Crystal record: InGa3PNSb2 (Pmm2)

This crystal was modelled from InGa3P2As2 (P-4m2; itself made from GaAs by substitution) by making a 1 + 1 superlattice of P and N (100) planes (on the ordered crystal's own axes), then replacing As by Sb.

r2SCAN: meta-GGA DFT (VASP), gave the structure
PBEsol: plane-wave DFT (VASP), relaxed for itself
PET-OMAD-S: machine-learned potential, relaxed for itself

Computing times, on virtual CPUs of a shared Intel Xeon server
Method | k-points | One run
r2SCAN (VASP) | 10×10×4 | 3.9 min on 4 CPUs
PBEsol (VASP) | 10×10×4 | 3.8 min on 2 CPUs
r2SCAN-L (VASP) | 10×10×4 | 22 min on 4 CPUs
HSE06 (VASP) | 6×6×2 | 26 min on 16 CPUs
PET-OMAD-S | n/a | under 1 s on 1 CPU
One run is the wall time to compute the 8-atom cell from scratch, at fixed geometry with those k-points, plus any analysis of its bands, orbitals and charges, which differs between methods.

The formation energy's elemental references include orthorhombic P. The density of states is a broadened average over interpolated bands, and can be 20% or more from the value at the Fermi level itself.

The crystal is orthorhombic (Pmm2). Its primitive cell in POSCAR format:
InGa3PNSb2
1.0
-4.0611 0 0
0 0 -3.9168
0 -11.4209 0
N P Ga Sb In
1 1 3 2 1
Direct
0.5 0 0.1027
0 0.5 0.9174
0 0 0.8007
0.5 0.5 0.0294
0 0 0.1773
0 0.5 0.3275
0.5 0 0.6586
0.5 0.5 0.4864

Method | Formation energy (eV/atom) | Volume per atom (Å³) | Bulk modulus (GPa) | Density of states at E_F (states/eV per atom)
r2SCAN | −0.029 | 22.71 | n/a | 0.16
PBEsol | 0.040 | 22.43 | n/a | 0.22
PET-OMAD-S | 0.016 | 22.28 | 70 | n/a

It has no band gap in r2SCAN.

At 0 K, PET-OMAD-S finds no imaginary vibration in a supercell of 32 atoms.